Relaxed structures: NbCoSb

In NbCoSb, every Co atom was replaced by Fe or Ru. Each began in the structure of NbCoSb, and the atoms and the lattice relaxed within its symmetry.

NbCoSb (F-43m), relaxed in PBE (Quantum ESPRESSO):
{"group": "F-43m", "cell": {"a": 5.973}, "sites": [["Co", "4c", 0.25, 0.25, 0.25], ["Nb", "4a", 0, 0, 0], ["Sb", "4b", 0, 0, 0.5]]}

NbCoSb (F-43m), relaxed in rVV10 (VASP):
{"group": "F-43m", "cell": {"a": 6.035}, "sites": [["Co", "4c", 0.25, 0.25, 0.25], ["Nb", "4a", 0, 0, 0], ["Sb", "4b", 0, 0, 0.5]]}

NbCoSb (F-43m), relaxed in LDA (SIESTA):
{"group": "F-43m", "cell": {"a": 5.882}, "sites": [["Co", "4c", 0.25, 0.25, 0.25], ["Nb", "4a", 0, 0, 0], ["Sb", "4b", 0, 0, 0.5]]}

NbFeSb (F-43m), relaxed in PBE (Quantum ESPRESSO):
{"group": "F-43m", "cell": {"a": 5.958}, "sites": [["Fe", "4c", 0.25, 0.25, 0.25], ["Nb", "4a", 0, 0, 0], ["Sb", "4b", 0, 0, 0.5]]}

NbFeSb (F-43m), relaxed in rVV10 (VASP):
{"group": "F-43m", "cell": {"a": 6.017}, "sites": [["Fe", "4c", 0.25, 0.25, 0.25], ["Nb", "4a", 0, 0, 0], ["Sb", "4b", 0, 0, 0.5]]}

NbFeSb (F-43m), relaxed in LDA (SIESTA):
{"group": "F-43m", "cell": {"a": 5.871}, "sites": [["Fe", "4c", 0.25, 0.25, 0.25], ["Nb", "4a", 0, 0, 0], ["Sb", "4b", 0, 0, 0.5]]}

NbRuSb (F-43m), relaxed in rVV10 (VASP):
{"group": "F-43m", "cell": {"a": 6.256}, "sites": [["Nb", "4a", 0, 0, 0], ["Ru", "4c", 0.25, 0.25, 0.25], ["Sb", "4b", 0, 0, 0.5]]}

NbRuSb (F-43m), relaxed in LDA (SIESTA):
{"group": "F-43m", "cell": {"a": 6.113}, "sites": [["Nb", "4a", 0, 0, 0], ["Ru", "4c", 0.25, 0.25, 0.25], ["Sb", "4b", 0, 0, 0.5]]}

NbRuSb (F-43m), held on the lattice of NbCoSb, relaxed in PBE (Quantum ESPRESSO):
{"group": "F-43m", "cell": {"a": 5.973}, "sites": [["Nb", "4a", 0, 0, 0], ["Ru", "4c", 0.25, 0.25, 0.25], ["Sb", "4b", 0, 0, 0.5]]}

NbRuSb (F-43m), held on the lattice of NbCoSb, relaxed in rVV10 (VASP):
{"group": "F-43m", "cell": {"a": 6.035}, "sites": [["Nb", "4a", 0, 0, 0], ["Ru", "4c", 0.25, 0.25, 0.25], ["Sb", "4b", 0, 0, 0.5]]}

NbRuSb (F-43m), held on the lattice of NbCoSb, relaxed in r2SCAN (VASP):
{"group": "F-43m", "cell": {"a": 5.937}, "sites": [["Nb", "4a", 0, 0, 0], ["Ru", "4c", 0.25, 0.25, 0.25], ["Sb", "4b", 0, 0, 0.5]]}

NbRuSb (F-43m), held on the lattice of NbCoSb, relaxed in LDA (SIESTA):
{"group": "F-43m", "cell": {"a": 5.882}, "sites": [["Nb", "4a", 0, 0, 0], ["Ru", "4c", 0.25, 0.25, 0.25], ["Sb", "4b", 0, 0, 0.5]]}
